Relaxed structures: ScHf4N4

One point defect at a time was put into ScHf4N4: N vacancy; Sc vacancy. The perfect cell has 36 atoms. Its lattice was held, and the atoms relaxed.

ScHf4N4 (I4/m), relaxed in PBEsol:
{"group": "I4/m", "cell": {"a": 7.138, "c": 4.476}, "sites": [["Hf", "8h", 0.11, 0.3106, 0.5], ["N", "8h", 0.0997, 0.3017, 0], ["Sc", "2a", 0, 0, 0]]}

ScHf4N4 (I4/m), relaxed in r2SCAN+SOC:
{"group": "I4/m", "cell": {"a": 7.181, "c": 4.494}, "sites": [["Hf", "8h", 0.11, 0.3101, 0.5], ["N", "8h", 0.0996, 0.3026, 0], ["Sc", "2a", 0, 0, 0]]}

A neutral N vacancy in ScHf4N4 (I4/m), 36-atom cell, relaxed in r2SCAN:
35
Lattice="0 -7.1848 -4.4957 -7.1848 0 -4.4957 0 7.1848 -4.4957" pbc="T T T"
Hf -4.932 -0.774 -11.268
Hf -6.407 2.215 -11.232
N -6.479 -5.01 -8.991
Hf -5.818 -2.802 -8.991
Hf -2.806 -1.353 -8.991
N -5.005 -0.727 -8.991
Sc -7.131 -0.015 -8.991
N -2.171 0.723 -8.991
Hf -4.377 1.365 -8.991
N -6.459 2.175 -8.991
Hf -5.818 4.366 -8.991
Sc -3.585 -3.608 -6.786
N -2.88 -1.436 -6.761
Hf -2.239 0.792 -6.765
N -4.323 1.431 -6.751
Hf -6.407 2.215 -6.751
N -4.323 -5.754 -6.736
N -1.411 -4.309 -6.748
N -5.775 -2.873 -6.744
Hf -0.802 -2.21 -6.729
Hf -4.932 -0.774 -6.715
N -1.411 2.876 -6.739
Sc -3.585 3.577 -6.702
N -5.775 4.312 -6.743
N -2.88 5.749 -6.726
Hf -1.374 -4.369 -4.496
N -0.693 -2.163 -4.496
Hf -2.804 -1.383 -4.496
N -5.043 -0.742 -4.496
Hf -4.414 1.37 -4.496
Hf -1.355 2.841 -4.496
N -0.705 5.004 -4.496
Sc -0.001 7.176 -4.496
Hf -0.802 -2.21 -2.263
Hf -2.239 0.792 -2.226

A neutral N vacancy in ScHf4N4 (I4/m), 36-atom cell, relaxed in PBEsol:
35
Lattice="0 -7.138 -4.4756 -7.138 0 -4.4756 0 7.138 -4.4756" pbc="T T T"
Hf -4.903 -0.773 -11.215
Hf -6.364 2.208 -11.181
N -6.431 -4.987 -8.951
Hf -5.78 -2.782 -8.951
Hf -2.792 -1.348 -8.951
N -4.98 -0.717 -8.951
Sc -7.082 -0.017 -8.951
N -2.155 0.717 -8.951
Hf -4.35 1.356 -8.951
N -6.427 2.149 -8.951
Hf -5.78 4.337 -8.951
Hf -2.223 0.788 -6.752
N -4.288 -5.714 -6.711
N -1.411 -4.287 -6.722
Sc -3.563 -3.58 -6.745
N -5.73 -2.854 -6.715
Hf -0.795 -2.203 -6.701
N -2.857 -1.421 -6.723
Hf -4.903 -0.773 -6.687
N -4.288 1.424 -6.716
Hf -6.364 2.208 -6.721
N -1.411 2.851 -6.705
Sc -3.563 3.558 -6.682
N -5.73 4.284 -6.712
N -2.857 5.717 -6.704
Hf -1.357 -4.339 -4.476
N -0.694 -2.138 -4.476
Hf -2.793 -1.391 -4.476
N -5.003 -0.728 -4.476
Hf -4.394 1.366 -4.476
Hf -1.342 2.833 -4.476
N -0.705 4.978 -4.476
Sc 0 7.125 -4.476
Hf -0.795 -2.203 -2.25
Hf -2.223 0.788 -2.199

A neutral Sc vacancy in ScHf4N4 (I4/m), 36-atom cell, relaxed in r2SCAN:
{"group": "I4/m", "cell": {"a": 10.161, "c": 8.991}, "sites": [["Hf", "8h", 0.0961, 0.2871, 0.5], ["Hf", "8h", 0.0999, 0.2848, 0], ["Hf", "16i", 0.1002, 0.7899, 0.2469], ["N", "8h", 0.1032, 0.792, 0], ["N", "8h", 0.1038, 0.7995, 0.5], ["N", "16i", 0.1011, 0.2974, 0.2486], ["Sc", "2b", 0, 0, 0.5], ["Sc", "4d", 0, 0.5, 0.25]]}

A neutral Sc vacancy in ScHf4N4 (I4/m), 36-atom cell, relaxed in PBEsol:
{"group": "I4/m", "cell": {"a": 10.095, "c": 8.951}, "sites": [["Hf", "8h", 0.0965, 0.2871, 0.5], ["Hf", "8h", 0.1002, 0.285, 0], ["Hf", "16i", 0.1003, 0.7898, 0.2465], ["N", "8h", 0.1026, 0.7931, 0], ["N", "8h", 0.1032, 0.8, 0.5], ["N", "16i", 0.1009, 0.2981, 0.2488], ["Sc", "2b", 0, 0, 0.5], ["Sc", "4d", 0, 0.5, 0.25]]}

A neutral Sc vacancy in ScHf4N4 (I4/m), 36-atom cell, relaxed in r2SCAN+SOC:
{"group": "I4/m", "cell": {"a": 10.155, "c": 8.988}, "sites": [["Hf", "8h", 0.0961, 0.2872, 0.5], ["Hf", "8h", 0.0999, 0.2849, 0], ["Hf", "16i", 0.1002, 0.79, 0.2469], ["N", "8h", 0.1032, 0.792, 0], ["N", "8h", 0.1038, 0.7997, 0.5], ["N", "16i", 0.1011, 0.2974, 0.2486], ["Sc", "2b", 0, 0, 0.5], ["Sc", "4d", 0, 0.5, 0.25]]}
